Relaxed structures: TlTaO4

In TlTaO4, every Tl atom was replaced by Al, Ga or In. Each began in the structure of TlTaO4, and the atoms and the lattice relaxed within its symmetry.

TlTaO4 (Cmc21), unstable to distortion according to a learned potential, relaxed in PBE (VASP):
{"group": "Cmc2_1", "cell": {"a": 3.758, "b": 16.422, "c": 5.587}, "sites": [["O", "4a", 0, 0.1001, 0.754], ["O", "4a", 0, 0.3102, 0.4638], ["O", "4a", 0, 0.3319, 0.9526], ["O", "4a", 0, 0.4922, 0.4942], ["Ta", "4a", 0, 0.4197, 0.2057], ["Tl", "4a", 0, 0.2029, 0.1963]]}

InTaO4 (Cmc21), relaxed in PBE (VASP):
{"group": "Cmc2_1", "cell": {"a": 3.656, "b": 16.657, "c": 5.299}, "sites": [["In", "4a", 0, 0.1977, 0.1697], ["O", "4a", 0, 0.1048, 0.8081], ["O", "4a", 0, 0.2931, 0.4401], ["O", "4a", 0, 0.3467, 0.9141], ["O", "4a", 0, 0.4884, 0.526], ["Ta", "4a", 0, 0.4173, 0.2087]]}

InTaO4 (Cmc21), held on the lattice of TlTaO4, relaxed in PBE (VASP):
{"group": "Cmc2_1", "cell": {"a": 3.758, "b": 16.422, "c": 5.587}, "sites": [["In", "4a", 0, 0.2122, 0.1869], ["O", "4a", 0, 0.1008, 0.7646], ["O", "4a", 0, 0.306, 0.472], ["O", "4a", 0, 0.3278, 0.9563], ["O", "4a", 0, 0.4968, 0.4832], ["Ta", "4a", 0, 0.4182, 0.2036]]}
